Computed properties of CsVI6 (C2/m)

CsVI6 was derived from CsVCl6 (C2/m) by replacing Cl by I.

Method
We optimised the atoms and lattice with plane-wave PBEsol in our DFT code, keeping the symmetry. We then ran the hybrid N12-SX (VASP) on the result.

Computing times, on virtual CPUs of a shared AMD EPYC server
Method | k-points | One run
PBEsol (our DFT code) | 7×7×6 | 2.2 min on 2 CPUs
r2SCAN (our DFT code) | 7×7×6 | 88 s on 4 CPUs
TASK (VASP) | 7×7×6 | not given
N12-SX (VASP) | 4×4×3 | not given
One run is the wall time to compute the 8-atom cell from scratch, at fixed geometry with those k-points, plus any analysis of its bands, orbitals and charges, which differs between methods.

A machine-learned potential finds that this structure, once disturbed, distorts and gains at least 40 meV per atom. The formation energy's elemental references include the I2 molecule. N12-SX is a screened hybrid of the Minnesota family, on a nonseparable gradient form that was fitted to molecules and solids. The density of states is a broadened average over interpolated bands, and can be 20% or more from the value at the Fermi level itself. Bulk CsVI6 was computed with parallel spins. At its relaxed geometry under PBEsol, the lower of two antiparallel starts ends within 15 meV per magnetic atom, so the true order is left open.

Structure
data_CsVI6
_symmetry_space_group_name_H-M 'C2/m'
_symmetry_Int_Tables_number 12
_cell_length_a 11.667
_cell_length_b 7.125
_cell_length_c 9.671
_cell_angle_alpha 90
_cell_angle_beta 126.02
_cell_angle_gamma 90
loop_
_atom_site_label
_atom_site_fract_x
_atom_site_fract_y
_atom_site_fract_z
I1 0.2303 0 0.5036
I2 0.3802 0.2418 0.2509
V1 0 0 0.5
Cs1 0 0 0

Properties
Property | Method and value
Formation energy (eV/atom) | PBEsol gives −0.806
Spin moment per atom (μB) | PBEsol gives 0.11, N12-SX gives 0.04
Volume per atom (Å³) | PBEsol gives 40.64
Density of states at E_F (states/eV per atom) | PBEsol gives 0.86

It has no band gap in PBEsol, and the states at the Fermi level are mainly I p and V d. r2SCAN in our DFT code disagrees on the density of states at E_F, giving 0.42 states/eV per atom. The machine-learned potential PET-OMat-S disagrees on the volume per atom, giving 46.13 Å³. Local-orbital vdW-DF-cx in the program SIESTA has no result, as its relaxation didn't settle in 14 steps. The hybrid HSE06 in our DFT code has no result, as its electronic state failed the program's own checks.

Stability
At 0 K, PBEsol finds almost no stiffness against one strain.